Na12SbPAs2 (P-6m2)

This crystal was derived from Na6PBi (P-6m2; itself made from Na3Bi by substitution) by replacing Bi by As, then replacing 50% of the P by Sb in an ordered pattern. Its cell repeats the parent's along one axis only, so it is a superlattice, whose gap and energy can be far from those of a well-mixed alloy.

Method
Our DFT code relaxed the cell in PBEsol, with our DFT code's soft PAW datasets, plane waves to 420 eV, Gaussian smearing of 0.02 eV. That geometry also served for the hybrid HSE06+D3(BJ) (VASP). A copy was also relaxed with the machine-learned potential MACE-MPA-0+D3(BJ).

Computing times, on virtual CPUs of a shared Intel Xeon (Granite Rapids) server
Method | k-points | One run
PBEsol (our DFT code) | 6×6×2 | 2.3 min on 1 CPU
r2SCAN (our DFT code) | 6×6×2 | 91 s on 2 CPUs
HSE06+D3(BJ) (VASP) | 3×3×1 | not given
MACE-MPA-0+D3(BJ) | n/a | under 1 s on 1 CPU
One run is the wall time to compute the 16-atom cell from scratch, at fixed geometry with those k-points, plus any analysis of its bands, orbitals and charges, which differs between methods.

The formation energy's elemental references include orthorhombic P.

Structure
The crystal is hexagonal (P-6m2). Its primitive cell in POSCAR format:
Na12SbPAs2
1.0
2.5455 4.409 0
-5.091 0 0
0 0 18.0859
Na Sb P As
12 1 1 2
Direct
0.6667 0.3333 0.3392
0.6667 0.3333 0.8327
0.3333 0.6667 0.0764
0.3333 0.6667 0.5915
0 0 0.9954
0 0 0.5046
0 0 0.25
0 0 0.75
0.6667 0.3333 0.1608
0.6667 0.3333 0.6673
0.3333 0.6667 0.4236
0.3333 0.6667 0.9085
0.3333 0.6667 0.25
0.3333 0.6667 0.75
0.6667 0.3333 0.9953
0.6667 0.3333 0.5047

Properties
Property | PBEsol | HSE06+D3(BJ) | MACE-MPA-0+D3(BJ)
Band gap (eV) | 0.08 | 0.72 | n/a
Formation energy (eV/atom) | −0.383 | n/a | −0.420
Volume per atom (Å³) | 25.37 | n/a | 24.38
Bulk modulus (GPa) | n/a | n/a | 30

The PBEsol gap is so narrow that the bands may be crossed or inverted.

Stability
At 0 K, MACE-MPA-0+D3(BJ) finds no imaginary vibration in a supercell of 64 atoms.